Relaxed structures: TiSi2

Hydrostatic pressure was applied to TiSi2. The atoms and the lattice relaxed at each pressure.

TiSi2 (Fddd), at 4 GPa, relaxed in PBEsol (VASP):
{"group": "Fddd", "origin": 2, "cell": {"a": 4.717, "b": 8.098, "c": 8.451}, "sites": [["Si", "16f", 0.125, 0.2886, 0.125], ["Ti", "8b", 0.125, 0.125, 0.625]]}

TiSi2 (Fddd), at 4 GPa, relaxed in LDA (Quantum ESPRESSO):
{"group": "Fddd", "origin": 2, "cell": {"a": 4.686, "b": 8.046, "c": 8.391}, "sites": [["Si", "16f", 0.125, 0.2891, 0.125], ["Ti", "8b", 0.125, 0.125, 0.625]]}

TiSi2 (Fddd), at 8 GPa, relaxed in PBEsol (VASP):
{"group": "Fddd", "origin": 2, "cell": {"a": 4.68, "b": 8.025, "c": 8.401}, "sites": [["Si", "16f", 0.125, 0.2887, 0.125], ["Ti", "8b", 0.125, 0.125, 0.625]]}

TiSi2 (Fddd), at 8 GPa, relaxed in LDA (Quantum ESPRESSO):
{"group": "Fddd", "origin": 2, "cell": {"a": 4.651, "b": 7.978, "c": 8.342}, "sites": [["Si", "16f", 0.125, 0.2891, 0.125], ["Ti", "8b", 0.125, 0.125, 0.625]]}

TiSi2 (Fddd), at 12 GPa, relaxed in PBEsol (VASP):
{"group": "Fddd", "origin": 2, "cell": {"a": 4.647, "b": 7.961, "c": 8.354}, "sites": [["Si", "16f", 0.125, 0.2888, 0.125], ["Ti", "8b", 0.125, 0.125, 0.625]]}

TiSi2 (Fddd), at 12 GPa, relaxed in LDA (Quantum ESPRESSO):
{"group": "Fddd", "origin": 2, "cell": {"a": 4.619, "b": 7.915, "c": 8.298}, "sites": [["Si", "16f", 0.125, 0.2892, 0.125], ["Ti", "8b", 0.125, 0.125, 0.625]]}
